Relaxed structures: ScCo3B2

Shear strain was applied to ScCo3B2 between [11-20] and [0001]. The strain is the decrease of the right angle between them, in hundredths of a radian. Only the atoms relaxed in the strained cells.

ScCo3B2 (P6/mmm), +0.75% shear strain between [11-20] and [0001], relaxed in r2SCAN (VASP):
{"group": "C2/m", "cell": {"a": 4.883, "b": 8.458, "c": 2.918, "beta": 90.43}, "sites": [["B", "4g", 0, 0.3333, 0], ["Co", "2d", 0, 0.5, 0.5], ["Co", "4f", 0.25, 0.25, 0.5], ["Sc", "2a", 0, 0, 0]]}

ScCo3B2 (P6/mmm), +0.75% shear strain between [11-20] and [0001], relaxed in PBEsol (GPAW):
{"group": "C2/m", "cell": {"a": 4.834, "b": 8.372, "c": 2.959, "beta": 90.43}, "sites": [["B", "4g", 0, 0.3333, 0], ["Co", "2d", 0, 0.5, 0.5], ["Co", "4f", 0.25, 0.25, 0.5], ["Sc", "2a", 0, 0, 0]]}

ScCo3B2 (P6/mmm), +0.75% shear strain between [11-20] and [0001], relaxed in LDA (CP2K):
{"group": "C2/m", "cell": {"a": 4.788, "b": 8.293, "c": 2.919, "beta": 90.43}, "sites": [["B", "4g", 0, 0.3333, 0], ["Co", "2d", 0, 0.5, 0.5], ["Co", "4f", 0.25, 0.25, 0.5], ["Sc", "2a", 0, 0, 0]]}

ScCo3B2 (P6/mmm), +1.5% shear strain between [11-20] and [0001], relaxed in r2SCAN (VASP):
{"group": "C2/m", "cell": {"a": 4.883, "b": 8.458, "c": 2.918, "beta": 90.86}, "sites": [["B", "4g", 0, 0.3334, 0], ["Co", "2d", 0, 0.5, 0.5], ["Co", "4f", 0.25, 0.25, 0.5], ["Sc", "2a", 0, 0, 0]]}

ScCo3B2 (P6/mmm), +1.5% shear strain between [11-20] and [0001], relaxed in PBEsol (GPAW):
{"group": "C2/m", "cell": {"a": 4.834, "b": 8.372, "c": 2.959, "beta": 90.86}, "sites": [["B", "4g", 0, 0.3334, 0], ["Co", "2d", 0, 0.5, 0.5], ["Co", "4f", 0.25, 0.25, 0.5], ["Sc", "2a", 0, 0, 0]]}

ScCo3B2 (P6/mmm), +1.5% shear strain between [11-20] and [0001], relaxed in LDA (CP2K):
{"group": "C2/m", "cell": {"a": 4.788, "b": 8.293, "c": 2.919, "beta": 90.86}, "sites": [["B", "4g", 0, 0.3334, 0], ["Co", "2d", 0, 0.5, 0.5], ["Co", "4f", 0.25, 0.25, 0.5], ["Sc", "2a", 0, 0, 0]]}

ScCo3B2 (P6/mmm), +2.25% shear strain between [11-20] and [0001], relaxed in r2SCAN (VASP):
{"group": "C2/m", "cell": {"a": 4.883, "b": 8.458, "c": 2.918, "beta": 91.29}, "sites": [["B", "4g", 0, 0.3335, 0], ["Co", "2d", 0, 0.5, 0.5], ["Co", "4f", 0.25, 0.25, 0.5], ["Sc", "2a", 0, 0, 0]]}

ScCo3B2 (P6/mmm), +2.25% shear strain between [11-20] and [0001], relaxed in PBEsol (GPAW):
{"group": "C2/m", "cell": {"a": 4.834, "b": 8.372, "c": 2.959, "beta": 91.29}, "sites": [["B", "4g", 0, 0.3335, 0], ["Co", "2d", 0, 0.5, 0.5], ["Co", "4f", 0.25, 0.25, 0.5], ["Sc", "2a", 0, 0, 0]]}

ScCo3B2 (P6/mmm), +2.25% shear strain between [11-20] and [0001], relaxed in LDA (CP2K):
{"group": "C2/m", "cell": {"a": 4.788, "b": 8.293, "c": 2.919, "beta": 91.29}, "sites": [["B", "4g", 0, 0.3335, 0], ["Co", "2d", 0, 0.5, 0.5], ["Co", "4f", 0.25, 0.25, 0.5], ["Sc", "2a", 0, 0, 0]]}
